Relaxed structures: Co4GeSi3

One point defect at a time was put into Co4GeSi3: Co vacancy (next to 6 Co, 1 Ge and 6 Si); Si-on-Co antisite (next to 6 Co, 1 Ge and 6 Si); Si-on-Ge antisite. The perfect cell has 32 atoms. Its lattice was held, and the atoms relaxed.

A neutral Si-on-Co antisite (next to 6 Co, 1 Ge and 6 Si) in Co4GeSi3 (R3), 32-atom cell, relaxed in PBE (GPAW):
{"group": "R3", "cell": {"a": 12.671, "c": 7.818}, "sites": [["Co", "9b", 0.0026, 0.4973, 0.8529], ["Co", "9b", 0.013, 0.1339, 0.3827], ["Co", "9b", 0.015, 0.6332, 0.3866], ["Co", "9b", 0.0364, 0.199, 0.7251], ["Co", "9b", 0.1822, 0.467, 0.7145], ["Ge", "3a", 0, 0, 0.1616], ["Ge", "9b", 0.1653, 0.3341, 0.4921], ["Si", "3a", 0, 0, 0.8356], ["Si", "9b", 0.0539, 0.3526, 0.946], ["Si", "9b", 0.0555, 0.8485, 0.9586], ["Si", "9b", 0.1446, 0.1217, 0.5955], ["Si", "9b", 0.1449, 0.6987, 0.9469]]}
